Crystal record: Au2GaAlO4 (Pmma)

This crystal was built from Cu2GaAlO4 (Pmma; itself made from CuGaO2 by substitution) by replacing Cu by Au.

How was it computed?
Our DFT code relaxed the cell in r2SCAN, with our DFT code's soft PAW datasets, plane waves to 500 eV, Gaussian smearing of 0.02 eV. That geometry also served for the hybrid HSE06 (our DFT code).

Computing times, on virtual CPUs of a shared AMD EPYC server
Method | k-points | One run
r2SCAN (our DFT code) | 2×8×5 | 87 s on 1 CPU
r2SCAN+D3(BJ)-ATM (our DFT code) | 2×8×5 | 44 s on 1 CPU
HSE06 (our DFT code) | 1×4×3 | 61 s on 1 CPU
DD-r2SCANH+SOC (our DFT code) | 1×4×3 | 4.7 min on 2 CPUs
One run is the wall time to compute the 16-atom cell from scratch, at fixed geometry with those k-points, plus any analysis of its bands, orbitals and charges, which differs between methods. One run of DD-r2SCANH+SOC (our DFT code) leaves out the run for its permittivity.

For the thermal conductivity, force constants were fitted to randomly displaced supercells, with k-meshes of their own, for the phonons' Boltzmann equation with three-phonon, four-phonon and isotope scattering. The crystal is perfect, ordered and at its 0 K volume, and conduction and scattering by electrons are left out. With r2SCAN or PBEsol, half of about 90 measured crystals came within a fifth and nine in ten within a factor of 2, not counting the softest and most anharmonic, for which no value is given. A random alloy can conduct several times less than an ordered one, and tens of times less if its masses differ widely. A learned potential lacks long-range dipole forces, and is typically 10 to 25% from DFT.

Where are the atoms?
{"space_group": "Pmma (No. 51)", "abc_angstrom": [12.269, 2.949, 5.12], "angles": [90, 90, 90], "sites": [["O", "4i", 0.0788, 0, 0.3239], ["O", "4j", 0.5785, 0.5, 0.1574], ["Al", "2a", 0, 0, 0], ["Au", "2f", 0.75, 0.5, 0.165], ["Au", "2e", 0.25, 0, 0.3316], ["Ga", "2d", 0, 0.5, 0.5]]}

What does the calculation predict?
Property | r2SCAN | HSE06
Band gap (eV) | 0.64 | 1.45
Formation energy (eV/atom) | −1.702 | n/a
Volume per atom (Å³) | 11.58 | n/a
Mean lattice thermal conductivity at 300 K (W/(m K)) | 21.9 | n/a

In r2SCAN the gap is indirect; the valence edge is mainly Au d and O p; the conduction edge is mainly Au d, O s and Au s. Local-orbital BLYP+D3 in the program SIESTA disagrees on the band gap, giving 0.18 eV. WC in the program Quantum ESPRESSO disagrees on the band gap, giving 0.26 eV.

What is known of its stability?
At 0 K, r2SCAN finds no imaginary vibration at the zone centre.